Mg3Hg3S2Te4 (P3m1)

This crystal was derived from Cd3Zn3S2Te4 (P3m1; itself made from CdTe by substitution) by replacing Zn by Hg, then replacing Cd by Mg.

How was it computed?
Structure relaxed by r2SCAN in the program VASP. Relaxed separately: PBEsol (VASP) and the machine-learned potential PET-MAD-S 1.6.

Computing times, on virtual CPUs of a shared AMD EPYC server
Method | k-points | One run
r2SCAN (VASP) | 7×7×1 | 5.2 min on 1 CPU
PBEsol (VASP) | 7×7×1 | 2.1 min on 1 CPU
sX-LDA (VASP) | 4×4×1 | 6.7 min on 8 CPUs
HSE06 (VASP) | 4×4×1 | 3.9 min on 8 CPUs
PET-MAD-S 1.6 | n/a | under 1 s on 1 CPU
One run is the wall time to compute the 12-atom cell from scratch, at fixed geometry with those k-points, plus any analysis of its bands, orbitals and charges, which differs between methods. Semilocal runs correct the energies, forces and stresses of HSE06 (VASP) for a coarse k-mesh, and a single run's time leaves them out.

The formation energy's elemental references include the S8 molecule.

Where are the atoms?
The crystal is trigonal (P3m1). Its primitive cell in extended XYZ format, in Å:
12
Lattice="4.4474 0 0 -2.2237 3.8516 0 0 0 21.7373" pbc="T T T"
S 0 0 6.342
S 2.224 1.284 17.283
Hg 0 0 10.79
Hg 2.224 1.284 14.715
Hg 0 0 17.983
Mg 2.224 1.284 0.086
Mg 0 0 3.914
Mg 2.224 1.284 6.855
Te 2.224 1.284 2.898
Te 2.224 1.284 9.67
Te 0 0 13.606
Te 0 0 20.848

What does the calculation predict?
Formation energy (eV/atom): r2SCAN gives −0.668, PBEsol gives −0.536, PET-MAD-S 1.6 gives −0.697
Volume per atom (Å³): r2SCAN gives 31.03, PBEsol gives 30.46, PET-MAD-S 1.6 gives 31.02

It has no band gap in r2SCAN.

What is known of its stability?
At 0 K, PET-MAD-S 1.6 finds a vibration that is very soft or unstable.